Computed properties of Y3ScAg4 (Im-3m)

Y3ScAg4 was derived from YAg (Pm-3m) by replacing 25% of the Y by Sc in an ordered pattern.

Method
PBEsol: plane-wave DFT (VASP), gave the structure
PET-OMAD-S: machine-learned potential, relaxed for itself

Computing times, on virtual CPUs of a shared Intel Xeon server
Method | k-points | One run
PBEsol (VASP) | 8×8×8 | 2.2 min on 1 CPU
PET-OMAD-S | n/a | under 1 s on 1 CPU
One run is the wall time to compute the 8-atom cell from scratch, at fixed geometry with those k-points, plus any analysis of its bands, orbitals and charges, which differs between methods.

The density of states is a broadened average over interpolated bands, and can be 20% or more from the value at the Fermi level itself.

Structure
The crystal is cubic (Im-3m). Its primitive cell in extended XYZ format, in Å:
8
Lattice="3.5348 3.5348 3.5348 -3.5348 3.5348 -3.5348 -3.5348 -3.5348 3.5348" pbc="T T T"
Sc 1.767 1.767 1.767
Y -1.767 1.767 1.767
Y -1.767 -1.767 1.767
Y -1.767 1.767 -1.767
Ag 0 0 0
Ag -3.535 0 0
Ag 0 0 3.535
Ag 0 3.535 0

Properties
Formation energy (eV/atom): PBEsol gives −0.316
Volume per atom (Å³): PBEsol gives 22.08, PET-OMAD-S gives 22.08
Bulk modulus (GPa): PBEsol gives 79, PET-OMAD-S gives 71
Density of states within 0.4 eV of E_F (states/eV per atom): PBEsol gives 0.88
Shear modulus (GPa): PBEsol gives 29, PET-OMAD-S gives 28
Debye temperature from elasticity (K): PBEsol gives 244, PET-OMAD-S gives 237

It has no band gap in PBEsol.

Stability
At 0 K, PBEsol finds a vibration that is very soft or unstable. Its PBEsol energy of mixing from YAg and ScAg in the Pm-3m structure is +16 meV/atom.